Relaxed structures: Cd6ZnS7

In Cd6ZnS7, every Zn atom was replaced by Be or Mg. Each began in the structure of Cd6ZnS7, and the atoms and the lattice relaxed within its symmetry.

Cd6ZnS7 (R3m), relaxed in PBEsol (our DFT code):
{"group": "R3m", "cell": {"a": 4.066, "c": 70.1}, "sites": [["Cd", "3a", 0, 0, 0.1453], ["Cd", "3a", 0, 0, 0.2845], ["Cd", "3a", 0, 0, 0.4301], ["Cd", "3a", 0, 0, 0.5693], ["Cd", "3a", 0, 0, 0.7149], ["Cd", "3a", 0, 0, 0.9997], ["S", "3a", 0, 0, 0.0355], ["S", "3a", 0, 0, 0.1813], ["S", "3a", 0, 0, 0.3203], ["S", "3a", 0, 0, 0.4659], ["S", "3a", 0, 0, 0.6051], ["S", "3a", 0, 0, 0.7507], ["S", "3a", 0, 0, 0.8901], ["Zn", "3a", 0, 0, 0.8571]]}

Cd6ZnS7 (R3m), relaxed in rev-vdW-DF2 (CP2K):
{"group": "R3m", "cell": {"a": 4.131, "c": 71.253}, "sites": [["Cd", "3a", 0, 0, 0.1455], ["Cd", "3a", 0, 0, 0.2844], ["Cd", "3a", 0, 0, 0.4301], ["Cd", "3a", 0, 0, 0.5692], ["Cd", "3a", 0, 0, 0.7148], ["Cd", "3a", 0, 0, 0.9996], ["S", "3a", 0, 0, 0.0354], ["S", "3a", 0, 0, 0.1815], ["S", "3a", 0, 0, 0.3202], ["S", "3a", 0, 0, 0.466], ["S", "3a", 0, 0, 0.6051], ["S", "3a", 0, 0, 0.7507], ["S", "3a", 0, 0, 0.8902], ["Zn", "3a", 0, 0, 0.8574]]}

Cd6MgS7 (R3m), relaxed in rev-vdW-DF2 (CP2K):
{"group": "R3m", "cell": {"a": 4.168, "c": 71.439}, "sites": [["Cd", "3a", 0, 0, 0.1439], ["Cd", "3a", 0, 0, 0.2851], ["Cd", "3a", 0, 0, 0.4292], ["Cd", "3a", 0, 0, 0.5704], ["Cd", "3a", 0, 0, 0.7146], ["Cd", "3a", 0, 0, 0.9999], ["Mg", "3a", 0, 0, 0.8568], ["S", "3a", 0, 0, 0.0358], ["S", "3a", 0, 0, 0.1799], ["S", "3a", 0, 0, 0.321], ["S", "3a", 0, 0, 0.4651], ["S", "3a", 0, 0, 0.6063], ["S", "3a", 0, 0, 0.7504], ["S", "3a", 0, 0, 0.8915]]}
